Relaxed structures: CuGaSe2

Biaxial strain was applied to CuGaSe2 in the (001) plane. Positive strain is tensile. The atoms and the rest of the lattice relaxed, so that the only stress is the imposed one.

CuGaSe2 (I-42d), -1.6% biaxial strain in the (001) plane, relaxed in PBEsol (VASP):
{"group": "I-42d", "cell": {"a": 5.486, "c": 11.294}, "sites": [["Cu", "4a", 0, 0, 0], ["Ga", "4b", 0, 0, 0.5], ["Se", "8d", 0.2414, 0.75, 0.125]]}

CuGaSe2 (I-42d), -1.6% biaxial strain in the (001) plane, relaxed in LDA (CP2K):
{"group": "I-42d", "cell": {"a": 5.45, "c": 11.219}, "sites": [["Cu", "4a", 0, 0, 0], ["Ga", "4b", 0, 0, 0.5], ["Se", "8d", 0.241, 0.75, 0.125]]}

CuGaSe2 (I-42d), -0.8% biaxial strain in the (001) plane, relaxed in PBEsol (VASP):
{"group": "I-42d", "cell": {"a": 5.53, "c": 11.188}, "sites": [["Cu", "4a", 0, 0, 0], ["Ga", "4b", 0, 0, 0.5], ["Se", "8d", 0.2419, 0.75, 0.125]]}

CuGaSe2 (I-42d), -0.8% biaxial strain in the (001) plane, relaxed in LDA (CP2K):
{"group": "I-42d", "cell": {"a": 5.494, "c": 11.114}, "sites": [["Cu", "4a", 0, 0, 0], ["Ga", "4b", 0, 0, 0.5], ["Se", "8d", 0.2415, 0.75, 0.125]]}

CuGaSe2 (I-42d), +0.8% biaxial strain in the (001) plane, relaxed in PBEsol (VASP):
{"group": "I-42d", "cell": {"a": 5.62, "c": 10.974}, "sites": [["Cu", "4a", 0, 0, 0], ["Ga", "4b", 0, 0, 0.5], ["Se", "8d", 0.2428, 0.75, 0.125]]}

CuGaSe2 (I-42d), +0.8% biaxial strain in the (001) plane, relaxed in LDA (CP2K):
{"group": "I-42d", "cell": {"a": 5.583, "c": 10.901}, "sites": [["Cu", "4a", 0, 0, 0], ["Ga", "4b", 0, 0, 0.5], ["Se", "8d", 0.2423, 0.75, 0.125]]}

CuGaSe2 (I-42d), +1.6% biaxial strain in the (001) plane, relaxed in PBEsol (VASP):
{"group": "I-42d", "cell": {"a": 5.664, "c": 10.865}, "sites": [["Cu", "4a", 0, 0, 0], ["Ga", "4b", 0, 0, 0.5], ["Se", "8d", 0.2433, 0.75, 0.125]]}

CuGaSe2 (I-42d), +1.6% biaxial strain in the (001) plane, relaxed in LDA (CP2K):
{"group": "I-42d", "cell": {"a": 5.627, "c": 10.795}, "sites": [["Cu", "4a", 0, 0, 0], ["Ga", "4b", 0, 0, 0.5], ["Se", "8d", 0.2427, 0.75, 0.125]]}

CuGaSe2 (I-42d), +1.6% biaxial strain in the (001) plane, other dimensions held, relaxed in PBEsol (VASP):
{"group": "I-42d", "cell": {"a": 5.664, "c": 11.081}, "sites": [["Cu", "4a", 0, 0, 0], ["Ga", "4b", 0, 0, 0.5], ["Se", "8d", 0.2431, 0.75, 0.125]]}

CuGaSe2 (I-42d), +1.6% biaxial strain in the (001) plane, other dimensions held, relaxed in LDA (CP2K):
{"group": "I-42d", "cell": {"a": 5.627, "c": 11.008}, "sites": [["Cu", "4a", 0, 0, 0], ["Ga", "4b", 0, 0, 0.5], ["Se", "8d", 0.2425, 0.75, 0.125]]}
